Relaxed structures: Nb3Mo2Pd

In Nb3Mo2Pd, every Nb atom was replaced by Ti, V or Hf. Each began in the structure of Nb3Mo2Pd, and the atoms and the lattice relaxed within its symmetry.

Nb3Mo2Pd (P4/mmm), relaxed in PBEsol:
{"group": "P4/mmm", "cell": {"a": 3.222, "c": 9.435}, "sites": [["Mo", "2h", 0.5, 0.5, 0.1709], ["Nb", "1a", 0, 0, 0], ["Nb", "2g", 0, 0, 0.3265], ["Pd", "1d", 0.5, 0.5, 0.5]]}

Ti3Mo2Pd (P4/mmm), relaxed in PBEsol:
{"group": "P4/mmm", "cell": {"a": 3.142, "c": 9.294}, "sites": [["Mo", "2h", 0.5, 0.5, 0.1687], ["Pd", "1d", 0.5, 0.5, 0.5], ["Ti", "1a", 0, 0, 0], ["Ti", "2g", 0, 0, 0.3272]]}

Hf3Mo2Pd (P4/mmm), relaxed in PBEsol:
{"group": "P4/mmm", "cell": {"a": 3.303, "c": 9.729}, "sites": [["Hf", "1a", 0, 0, 0], ["Hf", "2g", 0, 0, 0.3292], ["Mo", "2h", 0.5, 0.5, 0.1698], ["Pd", "1d", 0.5, 0.5, 0.5]]}

Hf3Mo2Pd (P4/mmm), held on the lattice of Nb3Mo2Pd, relaxed in r2SCAN:
{"group": "P4/mmm", "cell": {"a": 3.244, "c": 9.528}, "sites": [["Hf", "1a", 0, 0, 0], ["Hf", "2g", 0, 0, 0.3302], ["Mo", "2h", 0.5, 0.5, 0.1698], ["Pd", "1d", 0.5, 0.5, 0.5]]}

Hf3Mo2Pd (P4/mmm), held on the lattice of Nb3Mo2Pd, relaxed in PBEsol:
{"group": "P4/mmm", "cell": {"a": 3.222, "c": 9.435}, "sites": [["Hf", "1a", 0, 0, 0], ["Hf", "2g", 0, 0, 0.3306], ["Mo", "2h", 0.5, 0.5, 0.1695], ["Pd", "1d", 0.5, 0.5, 0.5]]}
